Relaxed structures: SiGe5N8

One point defect at a time was put into SiGe5N8: Si-on-Ge antisite (site 1 of 5); Ge vacancy (site 4 of 5). The perfect cell has 42 atoms. Its lattice was held, and the atoms relaxed.

A neutral Si-on-Ge antisite (site 1 of 5) in SiGe5N8 (Pm), 42-atom cell, relaxed in PBE:
42
Lattice="6.9647 0 -4.0175 -0.0117 0 -8.0553 0 9.2432 0" pbc="T T T"
N 6.789 1.003 -9.452
Ge 5.747 2.523 -9.494
N 6.737 4.077 -9.521
Ge 5.739 5.625 -9.481
N 6.737 7.173 -9.521
Ge 5.747 8.727 -9.494
N 2.294 1.003 -9.154
N 2.314 4.081 -9.172
N 2.314 7.168 -9.172
Ge 2.836 2.541 -8.293
Ge 2.833 5.625 -8.296
Ge 2.836 8.709 -8.293
N 4.663 2.53 -7.98
N 4.656 5.625 -7.977
N 4.663 8.72 -7.98
N 2.092 2.545 -6.603
N 2.077 5.625 -6.609
N 2.092 8.705 -6.603
Si 5.326 2.531 -6.354
Si 5.322 5.625 -6.359
Si 5.326 8.718 -6.354
Ge 1.662 1.003 -5.699
Ge 1.61 4.083 -5.722
Ge 1.61 7.167 -5.722
N 4.884 4.078 -5.554
N 4.884 7.172 -5.554
N 4.86 1.003 -5.491
N 2.418 1.003 -4.007
N 2.302 4.079 -4.015
N 2.302 7.171 -4.015
Si 4.172 1.003 -3.83
Ge 4.152 4.058 -3.811
Ge 4.152 7.192 -3.811
N 4.681 2.46 -2.981
N 4.681 8.79 -2.981
N 4.671 5.625 -2.942
Ge 1.19 1.003 -2.587
Ge 1.148 4.081 -2.564
Ge 1.148 7.169 -2.564
N 0.117 2.531 -2.508
N 0.108 5.625 -2.501
N 0.117 8.719 -2.508

A neutral Ge vacancy (site 4 of 5) in SiGe5N8 (Pm), 42-atom cell, spin-polarized, relaxed in PBE:
41
Lattice="6.9647 0 -4.0175 -0.0117 0 -8.0553 0 9.2432 0" pbc="T T T"
N 6.723 1.019 -9.462
N 6.723 4.069 -9.462
Ge 5.741 5.621 -9.459
N 6.736 7.165 -9.495
Ge 5.741 8.709 -9.459
Ge 5.672 2.544 -9.444
N 2.523 0.976 -9.349
N 2.523 4.112 -9.349
N 2.331 7.165 -9.153
Ge 2.827 5.588 -8.301
Ge 2.827 8.742 -8.301
N 4.659 5.596 -7.955
N 4.659 8.735 -7.955
N 4.688 2.544 -7.866
N 1.973 2.544 -6.782
N 2.027 5.606 -6.637
N 2.027 8.725 -6.637
Si 5.381 2.544 -6.262
Si 5.336 5.621 -6.341
Si 5.336 8.71 -6.341
Ge 1.598 1.049 -5.766
Ge 1.598 4.039 -5.766
Ge 1.603 7.165 -5.743
N 4.895 0.994 -5.52
N 4.895 4.093 -5.52
N 4.871 7.165 -5.545
N 2.3 1.019 -4.053
N 2.3 4.069 -4.053
N 2.294 7.165 -4.028
Ge 4.132 1.009 -3.789
Ge 4.132 4.079 -3.789
Ge 4.131 7.165 -3.804
N 4.753 2.544 -2.984
N 4.653 5.626 -2.911
N 4.653 8.704 -2.911
Ge 1.185 0.994 -2.559
Ge 1.185 4.094 -2.559
N 0.11 5.628 -2.499
Ge 1.163 7.165 -2.541
N 0.11 8.703 -2.499
N 0.167 2.544 -2.375
